Relaxed structures: Mn2AuC

One point defect at a time was put into Mn2AuC: C vacancy; Au vacancy; N interstitial. The perfect cell has 32 atoms. Its lattice was held, and the atoms relaxed.

Mn2AuC (P63/mmc), spin-polarized, relaxed in r2SCAN:
{"group": "P6_3/mmc", "cell": {"a": 2.927, "c": 13.117}, "sites": [["Au", "2c", "1/3", "2/3", 0.25], ["C", "2a", 0, 0, 0], ["Mn", "4f", "1/3", "2/3", 0.5817]]}

Mn2AuC (P63/mmc), spin-polarized, relaxed in PBEsol:
{"group": "P6_3/mmc", "cell": {"a": 2.878, "c": 12.907}, "sites": [["Au", "2c", "1/3", "2/3", 0.25], ["C", "2a", 0, 0, 0], ["Mn", "4f", "1/3", "2/3", 0.5789]]}

A neutral C vacancy in Mn2AuC (P63/mmc), 32-atom cell, spin-polarized, relaxed in r2SCAN:
{"group": "P-3m1", "cell": {"a": 5.854, "c": 13.117}, "sites": [["Au", "2d", "1/3", "2/3", 0.7461], ["Au", "6i", 0.1676, 0.3351, 0.2498], ["C", "1b", 0, 0, 0.5], ["C", "3e", 0, 0.5, 0], ["C", "3f", 0, 0.5, 0.5], ["Mn", "2d", "1/3", "2/3", 0.0769], ["Mn", "2d", "1/3", "2/3", 0.4194], ["Mn", "6i", 0.1662, 0.3325, 0.5816], ["Mn", "6i", 0.1683, 0.3365, 0.9136]]}

A neutral C vacancy in Mn2AuC (P63/mmc), 32-atom cell, spin-polarized, relaxed in PBEsol:
{"group": "P-3m1", "cell": {"a": 5.756, "c": 12.907}, "sites": [["Au", "2d", "1/3", "2/3", 0.7472], ["Au", "6i", 0.1671, 0.3341, 0.2499], ["C", "1b", 0, 0, 0.5], ["C", "3e", 0, 0.5, 0], ["C", "3f", 0, 0.5, 0.5], ["Mn", "2d", "1/3", "2/3", 0.0763], ["Mn", "2d", "1/3", "2/3", 0.4211], ["Mn", "6i", 0.1665, 0.333, 0.5787], ["Mn", "6i", 0.1695, 0.339, 0.9168]]}

A neutral Au vacancy in Mn2AuC (P63/mmc), 32-atom cell, spin-polarized, relaxed in r2SCAN:
{"group": "P-6m2", "cell": {"a": 5.854, "c": 13.117}, "sites": [["Au", "1f", "2/3", "1/3", 0.5], ["Au", "3j", 0.5004, 0.0008, 0], ["Au", "3k", 0.1661, 0.3323, 0.5], ["C", "2h", "1/3", "2/3", 0.2492], ["C", "6n", 0.3349, 0.1674, 0.248], ["Mn", "2g", 0, 0, 0.3284], ["Mn", "2i", "2/3", "1/3", 0.1672], ["Mn", "6n", 0.1675, 0.335, 0.1654], ["Mn", "6n", 0.5001, 0.0002, 0.3307]]}

A neutral Au vacancy in Mn2AuC (P63/mmc), 32-atom cell, spin-polarized, relaxed in PBEsol:
{"group": "P-6m2", "cell": {"a": 5.756, "c": 12.907}, "sites": [["Au", "1d", "1/3", "2/3", 0.5], ["Au", "3j", 0.1675, 0.3349, 0], ["Au", "3k", 0.3337, 0.1668, 0.5], ["C", "2g", 0, 0, 0.2491], ["C", "6n", 0.5004, 0.0007, 0.2472], ["Mn", "2h", "1/3", "2/3", 0.1695], ["Mn", "2i", "2/3", "1/3", 0.3262], ["Mn", "6n", 0.1677, 0.3353, 0.3278], ["Mn", "6n", 0.3292, 0.1646, 0.1683]]}

A neutral N interstitial in Mn2AuC (P63/mmc), 32-atom cell, spin-polarized, relaxed in r2SCAN:
{"group": "P3m1", "cell": {"a": 5.854, "c": 13.117}, "sites": [["Au", "1a", 0, 0, 0.7576], ["Au", "1b", "1/3", "2/3", 0.2538], ["Au", "3d", 0.0138, 0.5069, 0.7369], ["Au", "3d", 0.3308, 0.1654, 0.2491], ["C", "1c", "2/3", "1/3", 0.0254], ["C", "1c", "2/3", "1/3", 0.4977], ["C", "3d", 0.1665, 0.3331, 0.4959], ["C", "3d", 0.1681, 0.3362, 0.0006], ["Mn", "1a", 0, 0, 0.0762], ["Mn", "1a", 0, 0, 0.4149], ["Mn", "1b", "1/3", "2/3", 0.5772], ["Mn", "1b", "1/3", "2/3", 0.9204], ["Mn", "3d", 0.01, 0.505, 0.0865], ["Mn", "3d", 0.3287, 0.1643, 0.5774], ["Mn", "3d", 0.349, 0.1745, 0.9249], ["Mn", "3d", 0.501, 0.0021, 0.4162], ["N", "1c", "2/3", "1/3", 0.8501]]}

A neutral N interstitial in Mn2AuC (P63/mmc), 32-atom cell, spin-polarized, relaxed in PBEsol:
{"group": "P3m1", "cell": {"a": 5.756, "c": 12.907}, "sites": [["Au", "1a", 0, 0, 0.7538], ["Au", "1b", "1/3", "2/3", 0.254], ["Au", "3d", 0.0133, 0.5067, 0.7384], ["Au", "3d", 0.3318, 0.1659, 0.2494], ["C", "1c", "2/3", "1/3", 0.0263], ["C", "1c", "2/3", "1/3", 0.4977], ["C", "3d", 0.1664, 0.3327, 0.4964], ["C", "3d", 0.1679, 0.3358, 0.9996], ["Mn", "1a", 0, 0, 0.0764], ["Mn", "1a", 0, 0, 0.4179], ["Mn", "1b", "1/3", "2/3", 0.5735], ["Mn", "1b", "1/3", "2/3", 0.921], ["Mn", "3d", 0.0133, 0.5066, 0.0843], ["Mn", "3d", 0.3311, 0.1656, 0.5746], ["Mn", "3d", 0.3488, 0.1744, 0.9259], ["Mn", "3d", 0.5004, 0.0009, 0.4195], ["N", "1c", "2/3", "1/3", 0.8507]]}
